Monoclinic ScVCl8 from first principles

This crystal was derived from ScNbCl8 (P2; itself made from HfCl4 by substitution) by replacing Nb by V.

How was it computed?
The geometry is from PBE+D3(BJ) (420 eV cutoff) under symmetry constraints. Values from the machine-learned potential SevenNet-l3i5+D3(BJ) follow a separate relaxation.

Computing times, on virtual CPUs of a shared Intel Xeon (Granite Rapids) server
Method | k-points | One run
PBE+D3(BJ) | 5×4×4 | 2.3 min on 1 CPU
SevenNet-l3i5+D3(BJ) | n/a | under 1 s on 1 CPU
One run is the wall time to compute the 10-atom cell from scratch, at fixed geometry with those k-points, plus any analysis of its bands, orbitals and charges, which differs between methods.

Where are the atoms?
The crystal is monoclinic (P2). Its primitive cell in fractional coordinates:
a, b, c = 5.954, 7.132, 6.086 Å; α, β, γ = 90°, 105.52°, 90°
Cl 0.2491 0.6198 0.2779
Cl 0.7509 0.6198 0.7221
Cl 0.7915 0.859 0.2688
Cl 0.2085 0.859 0.7312
Cl 0.7182 0.1216 0.7724
Cl 0.2818 0.1216 0.2276
Cl 0.7797 0.4058 0.2734
Cl 0.2203 0.4058 0.7266
Sc 0.5 0.3246 0.5
V 0 0.6632 0.5

Sc has 6 Cl at 2.32 to 2.72 Å; V has 6 Cl at 2.13 to 2.45 Å.

What does the calculation predict?
Property | PBE+D3(BJ) | SevenNet-l3i5+D3(BJ)
Band gap (eV) | 0.56 | n/a
Formation energy (eV/atom) | −1.511 | −1.491
Volume per atom (Å³) | 24.90 | 24.39
Bulk modulus (GPa) | 14 | 11
Harmonic-mean electron mass (m_e) | 2.719 | n/a
Shear modulus (GPa) | 5 | 5
Highest TO phonon at Γ (cm⁻¹) | 441 | 411

In PBE+D3(BJ) the gap is indirect; the valence edge is mainly Cl p; the conduction edge is mainly V d.

What is known of its stability?
At 0 K, PBE+D3(BJ) finds no imaginary vibration at the zone centre.